Crystal record: PtFeNiAl (F-43m)

This crystal was modelled from RuFeNiAl (F-43m; itself made from Co2FeSi by substitution) by replacing Ru by Pt.

Structure relaxed by PBE in the program Quantum ESPRESSO. Also run on that structure: r2SCAN (GPAW) and all-electron LDA (FLEUR). Relaxed separately: the machine-learned potential PET-OMat-S.

Computing times, on virtual CPUs of a shared server
Method | k-points | One run
PBE (Quantum ESPRESSO) | 11×11×11 | 2 min on 4 CPUs
LDA (FLEUR) | 11×11×11 | not given
r2SCAN (GPAW) | 11×11×11 | not given
PET-OMat-S | n/a | under 1 s on 1 CPU
One run is the wall time to compute the 4-atom cell from scratch, at fixed geometry with those k-points, plus any analysis of its bands, orbitals and charges, which differs between methods.

A machine-learned potential finds that this structure, once disturbed, distorts and gains at least 47 meV per atom. The density of states is a broadened average over interpolated bands, and can be 20% or more from the value at the Fermi level itself. The Fermi velocity is from interpolated bands, which at times puts it 10 to 20% too low. Bulk PtFeNiAl was computed with parallel spins. At its relaxed geometry under PBE, one antiparallel start ends about 50 meV per magnetic atom higher, and no other order was tried.

The crystal is cubic (F-43m). Its primitive cell in extended XYZ format, in Å:
4
Lattice="0 3.6567 -2.1112 0 3.6567 2.1112 3.4475 2.4378 0" pbc="T T T"
Al 1.724 4.876 0
Fe 0 0 0
Ni 0.862 2.438 0
Pt 2.586 7.313 0

Property | PBE | PET-OMat-S | r2SCAN | LDA
Formation energy (eV/atom) | −0.435 | −0.430 | n/a | n/a
Spin moment per atom (μB) | 0.85 | n/a | 0.90 | 0.80
Volume per atom (Å³) | 13.31 | 13.24 | n/a | n/a
Density of states at E_F (states/eV per atom) | 1.01 | n/a | 0.81 | 1.13
Mean Fermi velocity (10⁵ m/s) | 2.8 | n/a | 3.5 | 2.5

It has no band gap in PBE, and the states at the Fermi level are mainly Fe d and Ni d.

At 0 K, PET-OMat-S finds it unstable against strain.